Cs2GaH4F (P4/mmm)

Cs2GaH4F was modelled from Cs2AlF5 (P4/mmm) by replacing 80% of the F by H in an ordered pattern, then replacing Al by Ga.

Method
Structure relaxed by HSE06 in the program VASP. Relaxed separately: r2SCAN (VASP), the machine-learned potential SevenNet-0 and r2SCAN+D3(BJ) (VASP).

Computing times, on virtual CPUs of a shared AMD EPYC server
Method | k-points | One run
HSE06 (VASP) | 3×3×4 | 5.4 min on 8 CPUs
r2SCAN (VASP) | 4×4×7 | 3.8 min on 2 CPUs
r2SCAN+D3(BJ) (VASP) | 4×4×7 | 3.4 min on 4 CPUs
mTASK (VASP) | 4×4×7 | 29 min on 1 CPU
RS-DDH (VASP) | 3×3×4 | 3.1 min on 6 CPUs
HSE06+BSE (VASP) | 5×5×7 | 19 min on 16 CPUs
SevenNet-0 | n/a | under 1 s on 1 CPU
One run is the wall time to compute the 8-atom cell from scratch, at fixed geometry with those k-points, plus any analysis of its bands, orbitals and charges, which differs between methods. One run of RS-DDH (VASP) leaves out the run for its permittivity. Semilocal runs correct the energies, forces and stresses of HSE06 (VASP) for a coarse k-mesh, and a single run's time leaves them out. The time of a method with +BSE in its name includes its semilocal bands and screening, but not the run whose gap it borrows.

Optical values are for the mean permittivity over polarisations, from direct transitions, broadened by 0.1 eV or more, and lack excitons, local fields and phonons. They have a k-mesh of their own (10×10×18), which can leave them a few per cent off. For HSE06 they come from its own bands, often on a coarser mesh. The onset of absorption is not the band gap. In tests on known crystals, it was typically 23% too low in PBEsol and 8% too low in r2SCAN, but 9% too high with the hybrid HSE06. In tests on transparent crystals, the index at 589 nm was typically 11% too high in PBEsol and 6% too high in r2SCAN, and 3 or 4% off with the hybrid HSE06. In tests on known crystals, the index and extinction at 193 nm were typically 0.1 off, and at times 0.6. A method whose gap is too narrow can find absorption in a crystal that is really transparent at that wavelength. The HSE06 k-mesh is coarse, which can put its gap about 0.05 eV off.

Structure
The crystal is tetragonal, P4/mmm (No. 123), with a = 6.223 Å, c = 4.268 Å. Its sites are F 1b (0, 0, 1/2); H 4j (0.196, 0.196, 0); Ga 1a (0, 0, 0); Cs 2e (0, 1/2, 1/2). Ga has 2 F at 2.13 and 4 H at 1.72 Å.

Stability
At 0 K, PBEsol in the program VASP finds no imaginary vibration at the zone centre, though SevenNet-0 finds it unstable, with imaginary vibration at the zone centre (down to 292i cm⁻¹).

Properties
Property | HSE06 | r2SCAN | SevenNet-0 | r2SCAN+D3(BJ)
Band gap (eV) | 1.90 | 1.31 | n/a | 1.31
Formation energy (eV/atom) | −0.679 | −0.758 | −0.691 | −0.778
Volume per atom (Å³) | 20.66 | 20.39 | 21.90 | 20.01
Onset of strong absorption (10 per μm), in eV | 4.74 | 4.18 | n/a | n/a
Reflectance at 589 nm (%) | 6.9 | 8.3 | n/a | n/a
Refractive index at 589 nm | 1.71 | 1.81 | n/a | n/a
Extinction coefficient at 193 nm | 0.59 | 0.76 | n/a | n/a
Bulk modulus (GPa) | n/a | n/a | 16 | n/a
Harmonic-mean electron mass (m_e) | n/a | 0.484 | n/a | 0.481

In HSE06 the gap is indirect; the valence edge is mainly H s. mTASK in the program VASP disagrees on the band gap, giving 4.60 eV. The hybrid RS-DDH in the program VASP disagrees on the band gap, giving 3.02 eV. Excitons were added by the Bethe-Salpeter equation (HSE06+BSE, in VASP), on r2SCAN bands moved rigidly to the gap of HSE06. In tests, such excitons' binding energies lay 10 to 90% above those of published calculations. The ions are held still. In a polar crystal their screening weakens the real binding, at times severalfold if it is well under 1 eV. In HSE06+BSE, the lowest direct exciton's binding energy is 0.83 eV. The binding energy counts from the smallest direct gap, and that exciton is dark or weak.